Relaxed structures: RuCo4Ni3

In RuCo4Ni3, every Ru atom was replaced by Fe or Pt. Each began in the structure of RuCo4Ni3, and the atoms and the lattice relaxed within its symmetry.

RuCo4Ni3 (Pmm2), spin-polarized, relaxed in r2SCAN (doubtful):
{"group": "Pmm2", "cell": {"a": 2.493, "b": 3.54, "c": 10.109}, "sites": [["Co", "1a", 0, 0, 0.0116], ["Co", "1a", 0, 0, 0.2531], ["Co", "1a", 0, 0, 0.7382], ["Co", "1d", 0.5, 0.5, 0.6171], ["Ni", "1a", 0, 0, 0.4965], ["Ni", "1d", 0.5, 0.5, 0.1336], ["Ni", "1d", 0.5, 0.5, 0.3742], ["Ru", "1d", 0.5, 0.5, 0.8757]]}

FeCo4Ni3 (Pmm2), spin-polarized, relaxed in r2SCAN:
{"group": "Pmm2", "cell": {"a": 2.463, "b": 3.516, "c": 9.988}, "sites": [["Co", "1a", 0, 0, 0.0065], ["Co", "1a", 0, 0, 0.2515], ["Co", "1a", 0, 0, 0.7439], ["Co", "1d", 0.5, 0.5, 0.6218], ["Fe", "1d", 0.5, 0.5, 0.8755], ["Ni", "1a", 0, 0, 0.4985], ["Ni", "1d", 0.5, 0.5, 0.1282], ["Ni", "1d", 0.5, 0.5, 0.374]]}

PtCo4Ni3 (Pmm2), spin-polarized, relaxed in HSE06:
{"group": "Pmm2", "cell": {"a": 2.617, "b": 3.572, "c": 10.477}, "sites": [["Co", "1a", 0, 0, 0.018], ["Co", "1a", 0, 0, 0.2562], ["Co", "1a", 0, 0, 0.7435], ["Co", "1d", 0.5, 0.5, 0.6094], ["Ni", "1a", 0, 0, 0.4925], ["Ni", "1d", 0.5, 0.5, 0.1326], ["Ni", "1d", 0.5, 0.5, 0.3732], ["Pt", "1d", 0.5, 0.5, 0.8747]]}
